Relaxed structures: Mg4SSe3

Films of Mg4SSe3 with (11-20) faces were cut to different thicknesses. Each has the bulk's composition, and bare surfaces. The in-plane lattice was held at the bulk's, and all atoms relaxed.

The (11-20) surface of Mg4SSe3 (P-6m2), 4.5 Å film, relaxed in r2SCAN:
16
Lattice="11.0536 0 0 0 7.7146 0 0 0 15.2263" pbc="T T F"
Se 0.343 3.719 6.301
Se 3.137 6.532 6.274
Se 8.602 6.532 6.274
S 5.87 3.826 6.49
Mg 3.205 4.044 6.817
Mg 8.535 4.044 6.817
Mg 0.343 6.205 6.807
Mg 5.87 6.242 6.791
Mg 3.205 0.187 8.409
Mg 8.535 0.187 8.409
Mg 0.343 2.347 8.419
Mg 5.87 2.385 8.435
S 5.87 7.683 8.736
Se 0.343 7.576 8.926
Se 3.137 2.675 8.952
Se 8.602 2.675 8.952

The (11-20) surface of Mg4SSe3 (P-6m2), 4.5 Å film, relaxed in PBEsol:
16
Lattice="10.9689 0 0 0 7.715 0 0 0 15.2263" pbc="T T F"
Se 0.34 3.722 6.286
Se 3.108 6.531 6.264
Se 8.542 6.531 6.264
S 5.825 3.828 6.481
Mg 3.172 4.043 6.823
Mg 8.478 4.043 6.823
Mg 0.34 6.207 6.818
Mg 5.825 6.242 6.802
Mg 3.172 0.185 8.403
Mg 8.478 0.185 8.403
Mg 0.34 2.35 8.409
Mg 5.825 2.385 8.424
S 5.825 7.686 8.745
Se 0.34 7.579 8.94
Se 3.108 2.674 8.962
Se 8.542 2.674 8.962

The (11-20) surface of Mg4SSe3 (P-6m2), 6.7 Å film, relaxed in r2SCAN:
24
Lattice="11.0536 0 0 0 7.7146 0 0 0 17.4527" pbc="T T F"
Se 0.343 3.719 6.351
Se 3.157 6.557 6.35
Se 8.582 6.557 6.35
S 5.87 3.826 6.546
Mg 3.226 4.053 6.685
Mg 8.513 4.053 6.685
Mg 0.343 6.203 6.689
Mg 5.87 6.248 6.763
S 5.87 0.01 8.726
Se 3.122 2.535 8.726
Se 8.618 2.535 8.726
Mg 5.87 2.605 8.726
Mg 0.343 2.658 8.726
Mg 3.18 7.618 8.726
Mg 8.56 7.618 8.726
Se 0.343 7.712 8.726
Mg 5.87 6.248 10.69
Mg 3.226 4.053 10.768
Mg 8.513 4.053 10.768
Mg 0.343 6.203 10.764
S 5.87 3.826 10.906
Se 0.343 3.719 11.101
Se 3.157 6.557 11.102
Se 8.582 6.557 11.102

The (11-20) surface of Mg4SSe3 (P-6m2), 6.7 Å film, relaxed in PBEsol:
24
Lattice="10.9689 0 0 0 7.715 0 0 0 17.4527" pbc="T T F"
Se 0.34 3.716 6.345
Se 3.127 6.561 6.343
Se 8.523 6.561 6.343
S 5.825 3.825 6.544
Mg 3.193 4.057 6.696
Mg 8.457 4.057 6.696
Mg 0.34 6.2 6.702
Mg 5.825 6.243 6.776
Se 0.34 0.015 8.726
S 5.825 0.02 8.726
Se 3.094 2.52 8.726
Se 8.555 2.52 8.726
Mg 5.825 2.618 8.726
Mg 0.34 2.68 8.726
Mg 3.153 7.598 8.726
Mg 8.497 7.598 8.726
Mg 5.825 6.243 10.677
Mg 3.193 4.057 10.757
Mg 8.457 4.057 10.757
Mg 0.34 6.2 10.751
S 5.825 3.825 10.908
Se 0.34 3.716 11.108
Se 3.127 6.561 11.109
Se 8.523 6.561 11.109

The (11-20) surface of Mg4SSe3 (P-6m2), 8.9 Å film, relaxed in r2SCAN:
32
Lattice="11.0536 0 0 0 7.7146 0 0 0 19.679" pbc="T T F"
Se 0.343 3.725 6.324
Se 3.167 6.555 6.299
Se 8.573 6.555 6.299
S 5.87 3.831 6.583
Mg 3.236 4.064 6.737
Mg 8.504 4.064 6.737
Mg 0.343 6.202 6.71
Mg 5.87 6.254 6.799
Mg 0.343 2.596 8.632
Mg 3.186 7.673 8.616
Mg 8.553 7.673 8.616
Mg 5.87 2.573 8.724
Se 0.343 7.7 8.748
S 5.87 0.006 8.772
Se 3.128 2.552 8.785
Se 8.611 2.552 8.785
Se 0.343 3.843 10.931
S 5.87 3.863 10.907
Se 3.128 6.41 10.894
Se 8.611 6.41 10.894
Mg 5.87 6.431 10.955
Mg 0.343 6.454 11.047
Mg 3.186 3.816 11.063
Mg 8.553 3.816 11.063
Mg 3.236 0.206 12.942
Mg 8.504 0.206 12.942
Mg 5.87 2.397 12.88
Mg 0.343 2.345 12.969
S 5.87 7.688 13.096
Se 3.167 2.697 13.38
Se 8.573 2.697 13.38
Se 0.343 7.582 13.355

The (11-20) surface of Mg4SSe3 (P-6m2), 8.9 Å film, relaxed in PBEsol:
32
Lattice="10.9689 0 0 0 7.715 0 0 0 19.679" pbc="T T F"
Se 0.34 3.721 6.316
Se 3.135 6.558 6.289
Se 8.515 6.558 6.289
S 5.825 3.829 6.584
Mg 3.2 4.069 6.749
Mg 8.45 4.069 6.749
Mg 0.34 6.199 6.722
Mg 5.825 6.248 6.812
Mg 0.34 2.607 8.631
Mg 3.159 7.664 8.611
Mg 8.49 7.664 8.611
Mg 5.825 2.58 8.725
S 5.825 0.013 8.774
Se 3.101 2.545 8.791
Se 8.549 2.545 8.791
Se 0.34 7.711 8.753
Se 0.34 3.853 10.926
S 5.825 3.87 10.905
Se 3.101 6.402 10.888
Se 8.549 6.402 10.888
Mg 5.825 6.437 10.954
Mg 0.34 6.464 11.048
Mg 3.159 3.806 11.068
Mg 8.49 3.806 11.068
Mg 3.2 0.212 12.93
Mg 8.45 0.212 12.93
Mg 5.825 2.391 12.867
Mg 0.34 2.341 12.957
S 5.825 7.687 13.095
Se 3.135 2.701 13.39
Se 8.515 2.701 13.39
Se 0.34 7.578 13.363

The (11-20) surface of Mg4SSe3 (P-6m2), 11.1 Å film, relaxed in r2SCAN:
40
Lattice="11.0536 0 0 0 7.7146 0 0 0 21.9053" pbc="T T F"
Se 0.343 3.733 6.32
Se 3.173 6.566 6.32
Se 8.567 6.566 6.32
S 5.87 3.838 6.593
Mg 3.242 4.069 6.707
Mg 8.498 4.069 6.707
Mg 0.343 6.207 6.7
Mg 5.87 6.262 6.815
Mg 0.343 2.612 8.642
Se 3.129 2.544 8.737
Se 8.611 2.544 8.737
Mg 5.87 2.581 8.748
Se 0.343 7.709 8.73
Mg 3.192 7.661 8.656
Mg 8.548 7.661 8.656
S 5.87 0.006 8.797
Se 0.343 3.827 10.953
Mg 3.195 3.851 10.953
S 5.87 3.851 10.953
Mg 8.545 3.851 10.953
Mg 0.343 6.399 10.953
Se 3.14 6.425 10.953
Mg 5.87 6.405 10.953
Se 8.6 6.425 10.953
S 5.87 0.006 13.108
Se 3.129 2.544 13.168
Se 8.611 2.544 13.168
Mg 5.87 2.581 13.157
Se 0.343 7.709 13.176
Mg 3.192 7.661 13.25
Mg 8.548 7.661 13.25
Mg 0.343 2.612 13.264
Mg 5.87 6.262 15.09
Mg 3.242 4.069 15.199
Mg 8.498 4.069 15.199
Mg 0.343 6.207 15.206
S 5.87 3.838 15.312
Se 0.343 3.733 15.586
Se 3.173 6.566 15.585
Se 8.567 6.566 15.585

The (11-20) surface of Mg4SSe3 (P-6m2), 11.1 Å film, relaxed in PBEsol:
40
Lattice="10.9689 0 0 0 7.715 0 0 0 21.9053" pbc="T T F"
Se 0.34 3.728 6.311
Se 3.141 6.572 6.311
Se 8.509 6.572 6.311
S 5.825 3.837 6.595
Mg 3.206 4.077 6.717
Mg 8.444 4.077 6.717
Mg 0.34 6.204 6.712
Mg 5.825 6.257 6.83
Mg 0.34 2.623 8.64
Se 0.34 0.004 8.735
Se 3.1 2.536 8.739
Se 8.55 2.536 8.739
Mg 5.825 2.587 8.75
Mg 3.164 7.65 8.653
Mg 8.485 7.65 8.653
S 5.825 0.012 8.803
Se 0.34 3.828 10.953
Mg 3.168 3.849 10.953
Mg 8.482 3.849 10.953
S 5.825 3.853 10.953
Mg 0.34 6.4 10.953
Se 3.112 6.424 10.953
Mg 5.825 6.403 10.953
Se 8.538 6.424 10.953
S 5.825 0.012 13.103
Se 0.34 0.004 13.17
Se 3.1 2.536 13.167
Se 8.55 2.536 13.167
Mg 5.825 2.587 13.155
Mg 0.34 2.623 13.265
Mg 3.164 7.65 13.253
Mg 8.485 7.65 13.253
Mg 5.825 6.257 15.075
Mg 3.206 4.077 15.189
Mg 8.444 4.077 15.189
Mg 0.34 6.204 15.193
S 5.825 3.837 15.31
Se 0.34 3.728 15.594
Se 3.141 6.572 15.595
Se 8.509 6.572 15.595
